Relaxed structures: AlIr

One point defect at a time was put into AlIr: Al vacancy; Al-on-Ir antisite; H interstitial. The perfect cell has 32 atoms. Its lattice was held, and the atoms relaxed.

A neutral Al vacancy in AlIr (R-3m), 32-atom cell, relaxed in r2SCAN (VASP):
{"group": "R-3m", "cell": {"a": 11.31, "c": 12.173}, "sites": [["Al", "9e", 0, 0.5, 0], ["Al", "18f", 0, 0.2469, 0], ["Al", "18h", 0.0851, 0.1703, 0.664], ["Ir", "3b", 0, 0, 0.5], ["Ir", "9d", 0, 0.5, 0.5], ["Ir", "18g", 0, 0.251, 0.5], ["Ir", "18h", 0.0799, 0.1598, 0.1695]]}

A neutral Al vacancy in AlIr (R-3m), 32-atom cell, relaxed in LDA (VASP):
{"group": "R-3m", "cell": {"a": 11.235, "c": 12.109}, "sites": [["Al", "9e", 0, 0.5, 0], ["Al", "18f", 0, 0.2451, 0], ["Al", "18h", 0.0853, 0.1706, 0.6638], ["Ir", "3b", 0, 0, 0.5], ["Ir", "9d", 0, 0.5, 0.5], ["Ir", "18g", 0, 0.2514, 0.5], ["Ir", "18h", 0.0801, 0.1602, 0.17]]}

A neutral Al-on-Ir antisite in AlIr (R-3m), 32-atom cell, relaxed in r2SCAN (VASP):
{"group": "R-3m", "cell": {"a": 11.31, "c": 12.173}, "sites": [["Al", "3a", 0, 0, 0], ["Al", "3b", 0, 0, 0.5], ["Al", "9d", 0, 0.5, 0.5], ["Al", "18g", 0, 0.2507, 0.5], ["Al", "18h", 0.0852, 0.1704, 0.1718], ["Ir", "9e", 0, 0.5, 0], ["Ir", "18f", 0, 0.2462, 0], ["Ir", "18h", 0.084, 0.1681, 0.6649]]}

A neutral Al-on-Ir antisite in AlIr (R-3m), 32-atom cell, relaxed in LDA (VASP):
{"group": "R-3m", "cell": {"a": 11.235, "c": 12.109}, "sites": [["Al", "3a", 0, 0, 0], ["Al", "3b", 0, 0, 0.5], ["Al", "9d", 0, 0.5, 0.5], ["Al", "18g", 0, 0.2507, 0.5], ["Al", "18h", 0.0852, 0.1704, 0.1716], ["Ir", "9e", 0, 0.5, 0], ["Ir", "18f", 0, 0.2465, 0], ["Ir", "18h", 0.0839, 0.1679, 0.665]]}

A neutral H interstitial in AlIr (R-3m), 32-atom cell, relaxed in r2SCAN (VASP):
{"group": "R3m", "cell": {"a": 11.31, "c": 12.173}, "sites": [["Al", "3a", 0, 0, 0.9999], ["Al", "9b", 0.0013, 0.5007, 0.9981], ["Al", "9b", 0.0857, 0.1714, 0.6644], ["Al", "9b", 0.1652, 0.0826, 0.3332], ["Al", "18c", 0.0016, 0.2511, 0.9991], ["H", "3a", 0, 0, 0.7817], ["Ir", "3a", 0, 0, 0.5021], ["Ir", "9b", 0.0834, 0.1667, 0.1653], ["Ir", "9b", 0.1682, 0.3365, 0.832], ["Ir", "9b", 0.1727, 0.0864, 0.8332], ["Ir", "18c", 0.0834, 0.4162, 0.1656]]}

A neutral H interstitial in AlIr (R-3m), 32-atom cell, relaxed in LDA (VASP):
{"group": "R3m", "cell": {"a": 11.235, "c": 12.109}, "sites": [["Al", "3a", 0, 0, 0.4996], ["Al", "9b", 0.0014, 0.5007, 0.4981], ["Al", "9b", 0.0857, 0.1715, 0.1645], ["Al", "9b", 0.1652, 0.0826, 0.8332], ["Al", "18c", 0.0017, 0.2512, 0.4992], ["H", "3a", 0, 0, 0.28], ["Ir", "3a", 0, 0, 0.0021], ["Ir", "9b", 0.0833, 0.1666, 0.6654], ["Ir", "9b", 0.1681, 0.3362, 0.332], ["Ir", "9b", 0.173, 0.0865, 0.3334], ["Ir", "18c", 0.0835, 0.4162, 0.6656]]}
